Relaxed structures: Ti4N

One point defect at a time was put into Ti4N: N vacancy; Ti vacancy (12-fold site); Ti interstitial. The perfect cell has 35 atoms. Its lattice was held, and the atoms relaxed.

Ti4N (Pm-3m), relaxed in r2SCAN+D3(BJ)-ATM:
{"group": "Pm-3m", "cell": {"a": 4.144}, "sites": [["N", "1b", 0.5, 0.5, 0.5], ["Ti", "1a", 0, 0, 0], ["Ti", "3c", 0, 0.5, 0.5]]}

A neutral N vacancy in Ti4N (Pm-3m), 35-atom cell, relaxed in r2SCAN:
{"group": "R-3", "cell": {"a": 15.558, "c": 7.202}, "sites": [["N", "18f", 0.0475, 0.2389, 0.1643], ["Ti", "3a", 0, 0, 0], ["Ti", "9e", 0, 0.5, 0], ["Ti", "18f", 0.0235, 0.1196, 0.3319], ["Ti", "18f", 0.0238, 0.6194, 0.3351], ["Ti", "18f", 0.0466, 0.234, 0.6627], ["Ti", "18f", 0.072, 0.8572, 0.0005]]}

A neutral N vacancy in Ti4N (Pm-3m), 35-atom cell, relaxed in PBEsol:
{"group": "R-3", "cell": {"a": 15.418, "c": 7.137}, "sites": [["N", "18f", 0.0474, 0.2385, 0.1653], ["Ti", "3a", 0, 0, 0], ["Ti", "9e", 0, 0.5, 0], ["Ti", "18f", 0.0233, 0.1191, 0.3324], ["Ti", "18f", 0.0236, 0.6192, 0.3349], ["Ti", "18f", 0.0466, 0.2343, 0.663], ["Ti", "18f", 0.0719, 0.8572, 0.0004]]}

A neutral N vacancy in Ti4N (Pm-3m), 35-atom cell, relaxed in r2SCAN+D3(BJ)-ATM:
{"group": "R-3", "cell": {"a": 15.504, "c": 7.177}, "sites": [["N", "18f", 0.0474, 0.2387, 0.1647], ["Ti", "3a", 0, 0, 0], ["Ti", "9e", 0, 0.5, 0], ["Ti", "18f", 0.0234, 0.1192, 0.3325], ["Ti", "18f", 0.0237, 0.6193, 0.3349], ["Ti", "18f", 0.0466, 0.2341, 0.6628], ["Ti", "18f", 0.072, 0.8572, 0.0004]]}

A neutral Ti vacancy (12-fold site) in Ti4N (Pm-3m), 35-atom cell, relaxed in r2SCAN:
{"group": "R-3", "cell": {"a": 15.558, "c": 7.202}, "sites": [["N", "3b", 0, 0, 0.5], ["N", "18f", 0.047, 0.2354, 0.1645], ["Ti", "9e", 0, 0.5, 0], ["Ti", "18f", 0.0245, 0.6198, 0.3314], ["Ti", "18f", 0.0248, 0.1209, 0.3389], ["Ti", "18f", 0.0479, 0.2394, 0.664], ["Ti", "18f", 0.0727, 0.8555, 0.999]]}

A neutral Ti vacancy (12-fold site) in Ti4N (Pm-3m), 35-atom cell, relaxed in PBEsol:
{"group": "R-3", "cell": {"a": 15.418, "c": 7.137}, "sites": [["N", "3b", 0, 0, 0.5], ["N", "18f", 0.0472, 0.2361, 0.1652], ["Ti", "9e", 0, 0.5, 0], ["Ti", "18f", 0.0244, 0.6196, 0.3318], ["Ti", "18f", 0.0248, 0.1204, 0.3373], ["Ti", "18f", 0.0478, 0.2393, 0.6643], ["Ti", "18f", 0.0723, 0.8561, 0.9991]]}

A neutral Ti vacancy (12-fold site) in Ti4N (Pm-3m), 35-atom cell, relaxed in r2SCAN+D3(BJ)-ATM:
{"group": "R-3", "cell": {"a": 15.504, "c": 7.177}, "sites": [["N", "3b", 0, 0, 0.5], ["N", "18f", 0.0471, 0.2354, 0.1646], ["Ti", "9e", 0, 0.5, 0], ["Ti", "18f", 0.0245, 0.6198, 0.3315], ["Ti", "18f", 0.0247, 0.1208, 0.3385], ["Ti", "18f", 0.0479, 0.2394, 0.6641], ["Ti", "18f", 0.0726, 0.8556, 0.9991]]}

A neutral Ti interstitial in Ti4N (Pm-3m), 35-atom cell, relaxed in r2SCAN:
36
Lattice="4.1581 -4.1581 -4.1581 -4.1581 0 -8.3162 8.3162 4.1581 0" pbc="T T T"
Ti 8.301 -0.008 -12.453
N -1.952 -2.075 -10.392
N 1.952 -2.083 -10.398
Ti 4.113 -2.113 -10.446
Ti 5.998 -0.068 -10.381
Ti 2.318 0.068 -10.409
Ti 0.001 -3.099 -9.946
Ti 2.116 -2.065 -8.326
Ti 6.105 -2.068 -8.316
Ti 0.015 0.008 -8.337
Ti 4.135 0.021 -8.289
Ti 2.079 2.079 -8.316
Ti 6.248 2.096 -8.321
Ti 8.362 -0.222 -8.135
Ti -1.861 -0.086 -6.254
Ti 1.996 -0.002 -6.269
Ti 8.352 2.001 -6.29
N 2.079 -2.079 -6.237
Ti 4.123 -2.001 -6.184
N 6.213 -2.038 -6.228
Ti 6.237 0 -6.237
Ti 10.478 0.002 -6.206
N 6.261 2.038 -6.247
N 2.055 2.055 -6.241
Ti 4.159 2.198 -6.209
Ti 4.112 0.222 -4.339
Ti 6.226 -2.096 -4.153
Ti 0 0 -4.158
Ti 8.339 -0.021 -4.186
Ti 6.369 2.068 -4.158
Ti 2.042 -2.093 -4.148
Ti 4.157 -1.059 -2.529
Ti 1.861 0.086 -2.062
Ti 4.157 1.96 -2.108
N 6.261 2.103 -2.076
Ti 8.361 2.113 -2.028

A neutral Ti interstitial in Ti4N (Pm-3m), 35-atom cell, relaxed in PBEsol:
36
Lattice="4.1207 -4.1207 -4.1207 -4.1207 0 -8.2414 8.2414 4.1207 0" pbc="T T T"
N -1.903 -2.063 -10.303
N 1.903 -2.058 -10.3
Ti 4.058 -2.1 -10.334
Ti 5.916 -0.07 -10.305
Ti 2.325 0.07 -10.299
Ti -0.006 -3.134 -10.041
Ti 2.026 -2.073 -8.252
Ti 6.25 2.03 -8.251
Ti 6.079 -2.046 -8.248
Ti -0.003 0.033 -8.212
Ti 4.104 0.025 -8.211
Ti 2.06 2.06 -8.241
Ti 8.279 -0.21 -8.05
N 2.06 -2.06 -6.181
Ti 4.088 -1.975 -6.195
N 6.163 -2.025 -6.173
Ti -1.839 -0.085 -6.201
Ti 1.984 -0.005 -6.214
Ti 6.181 0 -6.181
N 2.028 2.036 -6.188
N 6.2 2.025 -6.189
Ti 8.274 1.975 -6.167
Ti 4.117 2.193 -6.174
Ti 10.378 0.005 -6.148
Ti 4.083 0.21 -4.312
Ti 8.258 -0.025 -4.151
Ti 2.095 -2.047 -4.111
Ti 6.112 -2.03 -4.111
Ti 0 0 -4.121
Ti 6.283 2.046 -4.114
Ti 4.127 -0.986 -2.321
Ti 4.124 1.928 -2.067
N 6.213 2.085 -2.054
Ti 1.839 0.085 -2.041
Ti 8.304 2.1 -2.028
Ti 8.245 4.087 -0.029

A neutral Ti interstitial in Ti4N (Pm-3m), 35-atom cell, relaxed in r2SCAN+D3(BJ)-ATM:
36
Lattice="4.1436 -4.1436 -4.1436 -4.1436 0 -8.2873 8.2873 4.1436 0" pbc="T T T"
Ti 8.271 -0.007 -12.409
N -1.944 -2.068 -10.356
N 1.944 -2.075 -10.362
Ti 4.099 -2.106 -10.412
Ti 2.312 0.066 -10.375
Ti 5.976 -0.066 -10.343
Ti 0.001 -3.088 -9.906
Ti 2.112 -2.057 -8.297
Ti 6.081 -2.06 -8.287
Ti 0.016 0.007 -8.309
Ti 4.12 0.022 -8.258
Ti 2.072 2.072 -8.287
Ti 6.225 2.092 -8.291
Ti 8.334 -0.221 -8.107
Ti 8.322 1.993 -6.272
N 2.072 -2.072 -6.215
Ti 4.109 -1.993 -6.158
N 6.193 -2.032 -6.207
Ti -1.852 -0.084 -6.231
Ti 1.987 -0.002 -6.246
Ti 6.215 0 -6.215
Ti 10.444 0.002 -6.185
N 2.049 2.049 -6.218
N 6.238 2.032 -6.224
Ti 4.144 2.19 -6.186
Ti 4.097 0.221 -4.324
Ti 8.311 -0.022 -4.173
Ti 2.032 -2.087 -4.134
Ti 6.206 -2.092 -4.139
Ti 0 0 -4.144
Ti 6.35 2.06 -4.144
Ti 4.143 -1.056 -2.525
Ti 1.852 0.084 -2.057
Ti 4.143 1.953 -2.101
N 6.239 2.095 -2.069
Ti 8.332 2.106 -2.019
